Crystal record: YbCd2P2 (P-3m1)

YbCd2P2 was modelled from YbZn2P2 (P-3m1) by replacing Zn by Cd.

PBEsol: plane-wave DFT (our DFT code), gave the structure
MACE-MPA-0: machine-learned potential, relaxed for itself
r2SCAN: meta-GGA DFT (our DFT code), relaxed for itself
mBEEF: meta-GGA DFT (VASP), relaxed for itself

Computing times, on virtual CPUs of a shared AMD EPYC server
Method | k-points | One run
PBEsol (our DFT code) | 11×11×6 | 35 s on 1 CPU
r2SCAN (our DFT code) | 11×11×6 | 38 s on 1 CPU
mBEEF (VASP) | 11×11×6 | not given
MACE-MPA-0 | n/a | under 1 s on 1 CPU
One run is the wall time to compute the 5-atom cell from scratch, at fixed geometry with those k-points, plus any analysis of its bands, orbitals and charges, which differs between methods.

The formation energy's elemental references include orthorhombic P. mBEEF: The 4f electrons are frozen in the core as in Yb2+, so there are no 4f levels or moments. mBEEF (VASP): With the Yb_2 pseudopotential, volumes can be far from those in all-electron runs with the same functional: YbO's is 5% smaller and YbF2's over 10% smaller, while YbS's is 4% larger. mBEEF is a meta-GGA that was fitted to molecules, solids and adsorption together. mBEEF typically makes a semiconductor's gap 0.5 eV too narrow. The density of states is a broadened average over interpolated bands, and can be 20% or more from the value at the Fermi level itself. A review of the runs doubts the density of states from PBEsol (our DFT code) and r2SCAN (our DFT code), as the average over energy may be far from the value at the Fermi level itself, and can even change the other way.

Band gap (eV): PBEsol gives 0.00, mBEEF gives 1.46
Formation energy (eV/atom): PBEsol gives −0.593, MACE-MPA-0 gives −0.610, r2SCAN gives −0.720, mBEEF gives −0.688
Volume per atom (Å³): PBEsol gives 20.96, MACE-MPA-0 gives 22.56, r2SCAN gives 21.83, mBEEF gives 21.99
Bulk modulus (GPa): PBEsol gives 68, MACE-MPA-0 gives 62, r2SCAN gives 65
Density of states at E_F (states/eV per atom): PBEsol gives 0.60
Shear modulus (GPa): PBEsol gives 38, MACE-MPA-0 gives 35, r2SCAN gives 38

It has no band gap in PBEsol, and the states at the Fermi level are mainly Yb f. With 15×15×8 k-points in place of 11×11×6, PBEsol gives a density of states at E_F of 0.55 states/eV per atom.

At 0 K, PBEsol finds no imaginary vibration at the zone centre.

The crystal is trigonal, P-3m1 (No. 164), with a = 4.228 Å, c = 6.771 Å. Its sites are P 2d (2/3, 1/3, 0.230); Cd 2d (1/3, 2/3, 0.360); Yb 1a (0, 0, 0).